Relaxed structures: CmPt2

In CmPt2, every Pt atom was replaced by Co, Ni or Pd. Each began in the structure of CmPt2, and the atoms and the lattice relaxed within its symmetry.

CmPt2 (Fd-3m), spin-polarized, relaxed in optPBE-vdW (VASP):
{"group": "Fd-3m", "origin": 2, "cell": {"a": 7.768}, "sites": [["Cm", "8a", 0.125, 0.125, 0.125], ["Pt", "16d", 0, 0, 0.5]]}

CmCo2 (Fd-3m), spin-polarized, not the ground state, relaxed in optPBE-vdW (VASP):
{"group": "Fd-3m", "origin": 2, "cell": {"a": 7.166}, "sites": [["Cm", "8a", 0.125, 0.125, 0.125], ["Co", "16d", 0, 0, 0.5]]}

CmCo2 (Fd-3m), spin-polarized, not the ground state, relaxed in r2SCAN (our DFT code):
{"group": "Fd-3m", "origin": 2, "cell": {"a": 7.16}, "sites": [["Cm", "8a", 0.125, 0.125, 0.125], ["Co", "16d", 0, 0, 0.5]]}

CmNi2 (Fd-3m), spin-polarized, not the ground state, relaxed in optPBE-vdW (VASP):
{"group": "Fd-3m", "origin": 2, "cell": {"a": 7.216}, "sites": [["Cm", "8a", 0.125, 0.125, 0.125], ["Ni", "16d", 0, 0, 0.5]]}

CmNi2 (Fd-3m), spin-polarized, not the ground state, relaxed in r2SCAN (our DFT code):
{"group": "Fd-3m", "origin": 2, "cell": {"a": 7.149}, "sites": [["Cm", "8a", 0.125, 0.125, 0.125], ["Ni", "16d", 0, 0, 0.5]]}

CmPd2 (Fd-3m), spin-polarized, not the ground state, relaxed in optPBE-vdW (VASP):
{"group": "Fd-3m", "origin": 2, "cell": {"a": 7.758}, "sites": [["Cm", "8a", 0.125, 0.125, 0.125], ["Pd", "16d", 0, 0, 0.5]]}

CmPd2 (Fd-3m), spin-polarized, not the ground state, relaxed in r2SCAN (our DFT code):
{"group": "Fd-3m", "origin": 2, "cell": {"a": 7.702}, "sites": [["Cm", "8a", 0.125, 0.125, 0.125], ["Pd", "16d", 0, 0, 0.5]]}

CmPd2 (Fd-3m), spin-polarized, not the ground state, relaxed in HSE06 (our DFT code):
{"group": "Fd-3m", "origin": 2, "cell": {"a": 7.725}, "sites": [["Cm", "8a", 0.125, 0.125, 0.125], ["Pd", "16d", 0, 0, 0.5]]}

CmCo2 (Fd-3m), held on the lattice of CmPt2, spin-polarized, relaxed in PBEsol (our DFT code):
{"group": "Fd-3m", "origin": 2, "cell": {"a": 7.629}, "sites": [["Cm", "8a", 0.125, 0.125, 0.125], ["Co", "16d", 0, 0, 0.5]]}

CmCo2 (Fd-3m), held on the lattice of CmPt2, spin-polarized, relaxed in optPBE-vdW (VASP):
{"group": "Fd-3m", "origin": 2, "cell": {"a": 7.767}, "sites": [["Cm", "8a", 0.125, 0.125, 0.125], ["Co", "16d", 0, 0, 0.5]]}

CmCo2 (Fd-3m), held on the lattice of CmPt2, spin-polarized, relaxed in r2SCAN (our DFT code):
{"group": "Fd-3m", "origin": 2, "cell": {"a": 7.706}, "sites": [["Cm", "8a", 0.125, 0.125, 0.125], ["Co", "16d", 0, 0, 0.5]]}
